Relaxed structures: CuCoAl2

One point defect at a time was put into CuCoAl2: Co-on-Al antisite; Cu-on-Al antisite. The perfect cell has 32 atoms. Its lattice was held, and the atoms relaxed.

A neutral Co-on-Al antisite in CuCoAl2 (P4/mmm), 32-atom cell, spin-polarized, relaxed in LDA (GPAW):
{"group": "I4mm", "cell": {"a": 7.964, "c": 11.818}, "sites": [["Al", "2a", 0, 0, 0.133], ["Al", "2a", 0, 0, 0.6314], ["Al", "2a", 0, 0, 0.8675], ["Al", "4b", 0, 0.5, 0.1321], ["Al", "4b", 0, 0.5, 0.3666], ["Al", "8c", 0.243, 0.243, 0.3678], ["Al", "8c", 0.25, 0.25, 0.1327], ["Co", "2a", 0, 0, 0.3753], ["Co", "8d", 0, 0.2474, 0.2477], ["Co", "8d", 0, 0.2497, 0.7515], ["Cu", "8d", 0, 0.2486, 0.5012], ["Cu", "8d", 0, 0.2505, 0.9981]]}

A neutral Cu-on-Al antisite in CuCoAl2 (P4/mmm), 32-atom cell, relaxed in LDA (GPAW):
{"group": "I4mm", "cell": {"a": 7.964, "c": 11.818}, "sites": [["Al", "2a", 0, 0, 0.1356], ["Al", "2a", 0, 0, 0.6329], ["Al", "2a", 0, 0, 0.8686], ["Al", "4b", 0, 0.5, 0.132], ["Al", "4b", 0, 0.5, 0.3672], ["Al", "8c", 0.2451, 0.2451, 0.3671], ["Al", "8c", 0.2494, 0.2494, 0.6323], ["Co", "8d", 0, 0.2494, 0.7515], ["Co", "8d", 0, 0.2519, 0.2468], ["Cu", "2a", 0, 0, 0.3751], ["Cu", "8d", 0, 0.2492, 0.5005], ["Cu", "8d", 0, 0.2504, 0.9993]]}
